Relaxed structures: Y2ScAlO6

In Y2ScAlO6, one Y atom in 8 was replaced by La or Lu. All runs used one cell of 40 atoms, in which the atoms and the lattice relaxed.

La substituting for Y in Y2ScAlO6 (P21/c), 1 in 8, relaxed in HSE06:
40
Lattice="5.3253 -5.5494 -0.0011 -5.3104 -5.5352 -0.0037 5.2712 -0.0104 -7.6551" pbc="T T T"
O 6.469 -9.433 -7.292
O 6.354 -3.822 -7.282
O 1.624 -6.703 -7.214
O 6.984 -6.682 -7.246
O 3.052 -8.535 -5.832
O 3.206 -2.993 -5.833
La 5.336 -8.066 -5.742
O -0.597 -5.732 -5.661
Y 2.543 -5.22 -5.744
Y 7.853 -5.226 -5.743
Y 5.402 -2.449 -5.746
O 4.714 -5.705 -5.649
O 1.519 -6.613 -4.265
O 6.266 -3.929 -4.252
O 6.879 -6.571 -4.209
O 1.051 -3.999 -4.222
Sc 2.614 -8.318 -3.804
Al 0 -5.564 -3.817
Al 5.301 -5.537 -3.812
Sc 2.666 -2.777 -3.823
O -0.994 -7.152 -3.375
O 4.301 -7.153 -3.369
O -1.534 -4.469 -3.428
O 3.771 -4.485 -3.365
O 0.571 -5.343 -1.997
O 5.893 -5.329 -1.998
Y -0.098 -8.656 -1.915
Y -2.576 -5.868 -1.937
Y 2.741 -5.877 -1.891
Y -0.093 -3.121 -1.915
O 2.072 -8.088 -1.829
O 2.071 -2.545 -1.833
O -1.642 -4.376 -0.491
O -1.127 -7.259 -0.428
O 3.666 -4.375 -0.425
O -1.104 -1.724 -0.435
Sc 0.003 -5.538 -0.01
Al -2.629 -2.774 -0.018
Al 2.625 -2.769 -0.021
Sc 0.009 -0.021 -0.016

La substituting for Y in Y2ScAlO6 (P21/c), 1 in 8, relaxed in PBEsol:
40
Lattice="5.3108 -5.5414 -0.0015 -5.2982 -5.5294 -0.0029 5.2589 -0.009 -7.6368" pbc="T T T"
O 6.448 -9.421 -7.271
O 6.333 -3.816 -7.261
O 1.622 -6.69 -7.195
O 6.969 -6.669 -7.228
O 3.044 -8.519 -5.815
O 3.203 -2.986 -5.817
La 5.322 -8.051 -5.728
Y 2.537 -5.209 -5.731
Y 7.83 -5.211 -5.73
Y 5.391 -2.439 -5.732
O -0.602 -5.723 -5.647
O 4.7 -5.697 -5.637
O 1.519 -6.604 -4.258
O 6.866 -6.562 -4.201
O 1.047 -3.99 -4.212
O 6.249 -3.921 -4.244
Sc 2.606 -8.307 -3.793
Al -0.002 -5.557 -3.808
Al 5.287 -5.531 -3.803
Sc 2.66 -2.772 -3.816
O -0.99 -7.147 -3.365
O 4.29 -7.147 -3.358
O -1.535 -4.463 -3.416
O 3.756 -4.479 -3.356
O 0.573 -5.338 -1.99
O 5.881 -5.323 -1.992
Y -0.1 -8.65 -1.91
Y -2.569 -5.866 -1.93
Y 2.735 -5.872 -1.887
Y -0.094 -3.122 -1.912
O 2.06 -8.078 -1.825
O 2.061 -2.543 -1.832
O -1.64 -4.374 -0.489
O -1.122 -7.249 -0.431
O 3.655 -4.37 -0.426
O -1.095 -1.722 -0.437
Sc 0.003 -5.533 -0.01
Al -2.622 -2.77 -0.016
Al 2.618 -2.766 -0.022
Sc 0.008 -0.02 -0.015

La substituting for Y in Y2ScAlO6 (P21/c), 1 in 8, relaxed in r2SCAN:
40
Lattice="5.3367 -5.5591 -0.0037 -5.3218 -5.5449 -0.0019 5.2857 -0.0109 -7.6662" pbc="T T T"
O 6.487 -9.449 -7.311
O 7.007 -6.696 -7.265
O 6.37 -3.828 -7.299
O 1.633 -6.715 -7.231
O 3.051 -8.542 -5.843
La 5.345 -8.089 -5.751
Y 2.556 -5.231 -5.752
Y 7.874 -5.235 -5.753
O 3.21 -2.993 -5.844
Y 5.414 -2.454 -5.755
O -0.59 -5.733 -5.665
O 4.734 -5.711 -5.655
O 1.524 -6.623 -4.266
O 6.279 -3.937 -4.255
O 6.896 -6.58 -4.211
O 1.054 -4.009 -4.218
Sc 2.621 -8.332 -3.81
Al 0.002 -5.574 -3.821
Al 5.314 -5.548 -3.818
Sc 2.674 -2.781 -3.83
O -0.991 -7.163 -3.386
O 4.313 -7.163 -3.376
O -1.535 -4.477 -3.437
O 3.781 -4.494 -3.377
O 0.566 -5.361 -2.001
O 5.9 -5.344 -2.005
Y -0.094 -8.67 -1.918
Y -2.583 -5.878 -1.937
Y 2.745 -5.885 -1.897
Y -0.09 -3.127 -1.916
O 2.083 -8.108 -1.83
O 2.081 -2.556 -1.835
O -1.647 -4.383 -0.484
O -1.132 -7.271 -0.428
O 3.672 -4.379 -0.422
O -1.104 -1.729 -0.429
Sc 0.004 -5.551 -0.01
Al -2.634 -2.778 -0.017
Al 2.63 -2.774 -0.023
Sc 0.009 -0.021 -0.017

Lu substituting for Y in Y2ScAlO6 (P21/c), 1 in 8, relaxed in HSE06:
40
Lattice="5.2748 -5.532 0.0007 -5.2761 -5.5331 -0.001 5.2297 0.0004 -7.6202" pbc="T T T"
Sc 5.227 -11.059 -7.617
Al 2.6 -8.299 -7.618
Al 7.861 -8.297 -7.615
Sc 5.229 -5.538 -7.617
O 6.312 -9.327 -7.187
O 1.618 -6.685 -7.168
O 6.884 -6.691 -7.158
O 6.34 -3.813 -7.189
O 3.221 -8.52 -5.804
O 3.179 -2.992 -5.801
Lu 5.347 -7.948 -5.716
Y 2.513 -5.189 -5.715
Y 7.787 -5.187 -5.713
Y 5.328 -2.421 -5.715
O -0.611 -5.76 -5.629
O 4.665 -5.777 -5.629
O 0.931 -3.9 -4.276
O 6.233 -3.919 -4.267
O 1.516 -6.572 -4.228
O 6.781 -6.584 -4.239
Sc 2.624 -8.297 -3.817
Al -0.028 -5.528 -3.814
Al 5.251 -5.538 -3.813
Sc 2.607 -2.766 -3.813
O -1.001 -7.148 -3.365
O -1.567 -4.492 -3.388
O 3.712 -4.49 -3.401
O 4.275 -7.144 -3.349
O 0.563 -5.306 -1.994
O 5.839 -5.308 -1.991
Y -0.102 -8.64 -1.91
Y -2.556 -5.879 -1.903
Y 2.719 -5.876 -1.911
Y -0.107 -3.107 -1.9
O 2.053 -8.078 -1.818
O 2.048 -2.546 -1.819
O 3.611 -4.382 -0.457
O -1.102 -7.251 -0.432
O -1.668 -4.383 -0.442
O -1.102 -1.721 -0.413

Lu substituting for Y in Y2ScAlO6 (P21/c), 1 in 8, relaxed in PBEsol:
40
Lattice="5.26 -5.5269 0 -5.2608 -5.5277 -0.0006 5.2156 0 -7.6019" pbc="T T T"
Sc 5.213 -11.048 -7.599
Al 2.595 -8.292 -7.599
Al 7.839 -8.289 -7.597
Sc 5.215 -5.534 -7.598
O 6.286 -9.314 -7.165
O 6.319 -3.811 -7.167
O 1.617 -6.675 -7.149
O 6.866 -6.683 -7.138
O 3.226 -8.511 -5.789
O 3.175 -2.989 -5.785
Lu 5.337 -7.934 -5.702
Y 2.506 -5.179 -5.701
Y 7.765 -5.176 -5.7
Y 5.314 -2.413 -5.701
O -0.612 -5.753 -5.617
O 4.648 -5.774 -5.618
O 0.923 -3.89 -4.269
O 6.215 -3.912 -4.259
O 1.518 -6.565 -4.22
O 6.766 -6.579 -4.234
Sc 2.619 -8.289 -3.809
Al -0.027 -5.522 -3.805
Al 5.237 -5.533 -3.805
Sc 2.599 -2.763 -3.804
O -0.996 -7.145 -3.357
O -1.568 -4.489 -3.376
O 3.696 -4.486 -3.392
O 4.266 -7.14 -3.338
O 0.565 -5.303 -1.987
O 5.827 -5.305 -1.985
Y -0.103 -8.638 -1.907
Y -2.547 -5.879 -1.897
Y 2.713 -5.877 -1.906
Y -0.109 -3.11 -1.895
O 2.044 -8.073 -1.816
O 2.038 -2.547 -1.816
O 3.598 -4.382 -0.458
O -1.094 -7.243 -0.437
O -1.667 -4.383 -0.44
O -1.094 -1.719 -0.414

Lu substituting for Y in Y2ScAlO6 (P21/c), 1 in 8, relaxed in r2SCAN:
40
Lattice="5.2822 -5.5428 -0.0015 -5.2836 -5.5442 0.0013 5.2405 0.0005 -7.6284" pbc="T T T"
Sc 5.237 -11.079 -7.624
Al 2.61 -8.316 -7.625
Al 7.874 -8.312 -7.623
Sc 5.24 -5.55 -7.625
O 6.318 -9.338 -7.196
O 1.627 -6.699 -7.179
O 6.898 -6.707 -7.169
O 6.353 -3.819 -7.199
O 3.235 -8.53 -5.812
O 3.181 -2.992 -5.809
Lu 5.358 -7.96 -5.723
Y 2.522 -5.198 -5.72
Y 7.803 -5.196 -5.72
Y 5.335 -2.424 -5.722
O -0.605 -5.766 -5.631
O 4.679 -5.788 -5.634
O 0.925 -3.904 -4.279
O 6.242 -3.928 -4.269
O 1.521 -6.582 -4.226
O 6.79 -6.597 -4.244
Sc 2.631 -8.313 -3.822
Al 5.26 -5.55 -3.819
Al -0.027 -5.537 -3.818
Sc 2.611 -2.771 -3.817
O -0.999 -7.162 -3.373
O 4.286 -7.157 -3.357
O -1.57 -4.504 -3.394
O 3.717 -4.502 -3.413
O 0.559 -5.322 -1.998
O 5.843 -5.325 -1.998
Y -0.099 -8.658 -1.912
Y -2.561 -5.892 -1.903
Y 2.721 -5.889 -1.915
Y -0.104 -3.113 -1.9
O 2.062 -8.101 -1.818
O 2.057 -2.558 -1.819
O 3.612 -4.391 -0.455
O -1.103 -7.267 -0.429
O -1.676 -4.392 -0.433
O -1.104 -1.726 -0.407
